Relaxed structures: Ti2Mo

In Ti2Mo, one Ti atom in 18 was replaced by Zr or Hf. All runs used one cell of 27 atoms, in which the atoms and the lattice relaxed.

Ti2Mo (I4/mmm), relaxed in r2SCAN (our DFT code):
{"group": "I4/mmm", "cell": {"a": 3.212, "c": 9.553}, "sites": [["Mo", "2a", 0, 0, 0], ["Ti", "4e", 0, 0, 0.3487]]}

Ti2Mo (I4/mmm), relaxed in PBEsol (our DFT code):
{"group": "I4/mmm", "cell": {"a": 3.18, "c": 9.429}, "sites": [["Mo", "2a", 0, 0, 0], ["Ti", "4e", 0, 0, 0.3469]]}

Ti2Mo (I4/mmm), relaxed in BEEF-vdW (VASP):
{"group": "I4/mmm", "cell": {"a": 3.223, "c": 9.521}, "sites": [["Mo", "2a", 0, 0, 0], ["Ti", "4e", 0, 0, 0.3465]]}

Ti2Mo (I4/mmm), relaxed in r2SCAN+SOC (our DFT code):
{"group": "I4/mmm", "cell": {"a": 3.211, "c": 9.563}, "sites": [["Mo", "2a", 0, 0, 0], ["Ti", "4e", 0, 0, 0.3487]]}

Ti2Mo (I4/mmm), relaxed in HSE06 (our DFT code):
{"group": "I4/mmm", "cell": {"a": 3.215, "c": 9.565}, "sites": [["Mo", "2a", 0, 0, 0], ["Ti", "4e", 0, 0, 0.3521]]}

Zr substituting for Ti in Ti2Mo (I4/mmm), 1 in 18, relaxed in r2SCAN (our DFT code):
{"group": "I4mm", "cell": {"a": 9.674, "c": 9.609}, "sites": [["Mo", "2a", 0, 0, 0.672], ["Mo", "8c", 0.1684, 0.1684, 0.178], ["Mo", "8d", 0, 0.3335, 0.6576], ["Ti", "2a", 0, 0, 0.3232], ["Ti", "8c", 0.1683, 0.1683, 0.8125], ["Ti", "8c", 0.1684, 0.1684, 0.5134], ["Ti", "8d", 0, 0.3342, 0.3202], ["Ti", "8d", 0, 0.3352, 0.018], ["Zr", "2a", 0, 0, 0.0061]]}

Zr substituting for Ti in Ti2Mo (I4/mmm), 1 in 18, relaxed in PBEsol (our DFT code):
{"group": "I4mm", "cell": {"a": 9.577, "c": 9.482}, "sites": [["Mo", "2a", 0, 0, 0.6636], ["Mo", "8c", 0.1685, 0.1685, 0.1772], ["Mo", "8d", 0, 0.3337, 0.6603], ["Ti", "2a", 0, 0, 0.3261], ["Ti", "8c", 0.168, 0.168, 0.5119], ["Ti", "8c", 0.168, 0.168, 0.8147], ["Ti", "8d", 0, 0.3346, 0.3213], ["Ti", "8d", 0, 0.3349, 0.0159], ["Zr", "2a", 0, 0, 0.0057]]}

Zr substituting for Ti in Ti2Mo (I4/mmm), 1 in 18, relaxed in BEEF-vdW (VASP):
{"group": "I4mm", "cell": {"a": 9.709, "c": 9.576}, "sites": [["Mo", "2a", 0, 0, 0.6605], ["Mo", "8c", 0.1685, 0.1685, 0.1781], ["Mo", "8d", 0, 0.3339, 0.6602], ["Ti", "2a", 0, 0, 0.3276], ["Ti", "8c", 0.1678, 0.1678, 0.8145], ["Ti", "8c", 0.1685, 0.1685, 0.5113], ["Ti", "8d", 0, 0.3343, 0.0154], ["Ti", "8d", 0, 0.3351, 0.3219], ["Zr", "2a", 0, 0, 0.006]]}

Zr substituting for Ti in Ti2Mo (I4/mmm), 1 in 18, relaxed in r2SCAN+SOC (our DFT code):
{"group": "I4mm", "cell": {"a": 9.672, "c": 9.615}, "sites": [["Mo", "2a", 0, 0, 0.6728], ["Mo", "8c", 0.1684, 0.1684, 0.178], ["Mo", "8d", 0, 0.3334, 0.6574], ["Ti", "2a", 0, 0, 0.3231], ["Ti", "8c", 0.1683, 0.1683, 0.8125], ["Ti", "8c", 0.1685, 0.1685, 0.5133], ["Ti", "8d", 0, 0.3341, 0.3203], ["Ti", "8d", 0, 0.3352, 0.0181], ["Zr", "2a", 0, 0, 0.0057]]}

Zr substituting for Ti in Ti2Mo (I4/mmm), 1 in 18, relaxed in HSE06 (our DFT code):
{"group": "I4mm", "cell": {"a": 9.693, "c": 9.604}, "sites": [["Mo", "2a", 0, 0, 0.6777], ["Mo", "8c", 0.1684, 0.1684, 0.1811], ["Mo", "8d", 0, 0.3333, 0.6532], ["Ti", "2a", 0, 0, 0.3166], ["Ti", "8c", 0.1666, 0.1666, 0.8092], ["Ti", "8c", 0.1694, 0.1694, 0.5158], ["Ti", "8d", 0, 0.3338, 0.0223], ["Ti", "8d", 0, 0.3341, 0.3186], ["Zr", "2a", 0, 0, 0.0045]]}

Hf substituting for Ti in Ti2Mo (I4/mmm), 1 in 18, relaxed in r2SCAN (our DFT code):
{"group": "I4mm", "cell": {"a": 9.667, "c": 9.613}, "sites": [["Hf", "2a", 0, 0, 0.0065], ["Mo", "2a", 0, 0, 0.6774], ["Mo", "8c", 0.1683, 0.1683, 0.1768], ["Mo", "8d", 0, 0.3334, 0.6571], ["Ti", "2a", 0, 0, 0.3207], ["Ti", "8c", 0.1678, 0.1678, 0.5139], ["Ti", "8c", 0.1685, 0.1685, 0.8134], ["Ti", "8d", 0, 0.3339, 0.3199], ["Ti", "8d", 0, 0.3341, 0.0178]]}

Hf substituting for Ti in Ti2Mo (I4/mmm), 1 in 18, relaxed in PBEsol (our DFT code):
{"group": "I4mm", "cell": {"a": 9.571, "c": 9.485}, "sites": [["Hf", "2a", 0, 0, 0.006], ["Mo", "2a", 0, 0, 0.6704], ["Mo", "8c", 0.1684, 0.1684, 0.1762], ["Mo", "8d", 0, 0.3337, 0.6592], ["Ti", "2a", 0, 0, 0.3235], ["Ti", "8c", 0.1671, 0.1671, 0.5123], ["Ti", "8c", 0.1684, 0.1684, 0.8153], ["Ti", "8d", 0, 0.3339, 0.0158], ["Ti", "8d", 0, 0.3342, 0.3213]]}

Hf substituting for Ti in Ti2Mo (I4/mmm), 1 in 18, relaxed in BEEF-vdW (VASP):
{"group": "I4mm", "cell": {"a": 9.701, "c": 9.582}, "sites": [["Hf", "2a", 0, 0, 0.0061], ["Mo", "2a", 0, 0, 0.6702], ["Mo", "8c", 0.1684, 0.1684, 0.1763], ["Mo", "8d", 0, 0.3338, 0.6592], ["Ti", "2a", 0, 0, 0.3243], ["Ti", "8c", 0.1673, 0.1673, 0.5118], ["Ti", "8c", 0.1685, 0.1685, 0.8154], ["Ti", "8d", 0, 0.3335, 0.0153], ["Ti", "8d", 0, 0.3345, 0.3218]]}

Hf substituting for Ti in Ti2Mo (I4/mmm), 1 in 18, relaxed in r2SCAN+SOC (our DFT code):
{"group": "I4mm", "cell": {"a": 9.664, "c": 9.615}, "sites": [["Hf", "2a", 0, 0, 0.0059], ["Mo", "2a", 0, 0, 0.6774], ["Mo", "8c", 0.1683, 0.1683, 0.1769], ["Mo", "8d", 0, 0.3334, 0.657], ["Ti", "2a", 0, 0, 0.3205], ["Ti", "8c", 0.1678, 0.1678, 0.5138], ["Ti", "8c", 0.1684, 0.1684, 0.8135], ["Ti", "8d", 0, 0.3337, 0.32], ["Ti", "8d", 0, 0.3339, 0.0178]]}

Hf substituting for Ti in Ti2Mo (I4/mmm), 1 in 18, relaxed in HSE06 (our DFT code):
{"group": "I4mm", "cell": {"a": 9.688, "c": 9.602}, "sites": [["Hf", "2a", 0, 0, 0.0046], ["Mo", "2a", 0, 0, 0.6803], ["Mo", "8c", 0.1684, 0.1684, 0.1807], ["Mo", "8d", 0, 0.3331, 0.6527], ["Ti", "2a", 0, 0, 0.3153], ["Ti", "8c", 0.1667, 0.1667, 0.81], ["Ti", "8c", 0.1688, 0.1688, 0.5161], ["Ti", "8d", 0, 0.3328, 0.022], ["Ti", "8d", 0, 0.3341, 0.3185]]}
